Relaxed structures: Sr2CaF6

Films of Sr2CaF6 with (11-20) faces were cut to different thicknesses. Each has the bulk's composition, and bare surfaces. Indices refer to the conventional cell of the ordered crystal (P-3m1). On the cubic axes of the simpler crystal in which Ca and Sr aren't told apart, (11-20) is of the type {110}. The in-plane lattice was held at the bulk's, and all atoms relaxed.

The (11-20) surface of Sr2CaF6 (P-3m1), 3.9 Å film, relaxed in LDA (Quantum ESPRESSO):
18
Lattice="9.6012 0 0 0 6.812 0 0 0 14.9705" pbc="T T F"
F 0.732 1.284 6.434
F 8.869 5.528 6.434
F 5.57 1.071 6.477
F 2.223 3.403 6.542
F 7.378 3.409 6.542
F 4.031 5.741 6.477
Sr 3.157 1.179 6.673
Sr 6.444 5.633 6.673
Ca 0 3.406 6.916
Ca 0 0 8.055
Sr 6.444 2.227 8.298
Sr 3.157 4.585 8.298
F 7.378 0.003 8.428
F 2.223 6.809 8.428
F 8.869 2.122 8.537
F 4.031 2.335 8.493
F 5.57 4.477 8.493
F 0.732 4.69 8.537

The (11-20) surface of Sr2CaF6 (P-3m1), 5.9 Å film, relaxed in LDA (Quantum ESPRESSO):
27
Lattice="9.6012 0 0 0 6.812 0 0 0 16.9409" pbc="T T F"
F 5.552 1.092 6.506
F 2.242 3.371 6.492
F 7.359 3.441 6.492
F 4.049 5.72 6.506
Sr 3.13 1.131 6.564
F 0.722 1.234 6.605
F 8.879 5.578 6.605
Sr 6.472 5.681 6.564
Ca 0 3.406 6.728
Ca 0 0 8.47
F 2.303 0.001 8.47
F 3.955 2.254 8.47
Sr 6.424 2.264 8.47
F 8.84 2.274 8.47
F 0.761 4.538 8.47
Sr 3.178 4.548 8.47
F 5.646 4.558 8.47
F 7.299 6.811 8.47
Ca 0 3.406 10.212
F 0.722 1.234 10.336
F 8.879 5.578 10.336
Sr 3.13 1.131 10.377
F 5.552 1.092 10.435
F 2.242 3.371 10.449
F 7.359 3.441 10.449
F 4.049 5.72 10.435
Sr 6.472 5.681 10.377

The (11-20) surface of Sr2CaF6 (P-3m1), 7.9 Å film, relaxed in LDA (Quantum ESPRESSO):
36
Lattice="9.6012 0 0 0 6.812 0 0 0 18.9114" pbc="T T F"
F 5.548 1.092 6.46
F 2.222 3.371 6.491
F 7.379 3.441 6.491
F 4.053 5.72 6.46
Sr 3.126 1.13 6.59
F 0.703 1.246 6.614
F 8.898 5.567 6.614
Sr 6.475 5.682 6.59
Ca 0 3.406 6.844
Ca 0 0 8.389
Sr 6.432 2.268 8.366
Sr 3.17 4.544 8.366
F 7.289 0.008 8.469
F 3.974 2.255 8.48
F 5.628 4.557 8.48
F 2.312 6.804 8.469
F 8.849 2.276 8.583
F 0.753 4.536 8.583
F 0.753 1.13 10.328
F 8.849 5.682 10.328
F 5.628 1.151 10.431
F 2.312 3.398 10.442
F 7.289 3.414 10.442
F 3.974 5.661 10.431
Sr 3.17 1.138 10.545
Ca 0 3.406 10.522
Sr 6.432 5.674 10.545
Ca 0 0 12.067
F 8.898 2.16 12.297
Sr 6.475 2.276 12.322
Sr 3.126 4.536 12.322
F 0.703 4.652 12.297
F 7.379 0.035 12.42
F 2.222 6.777 12.42
F 4.053 2.314 12.452
F 5.548 4.498 12.452
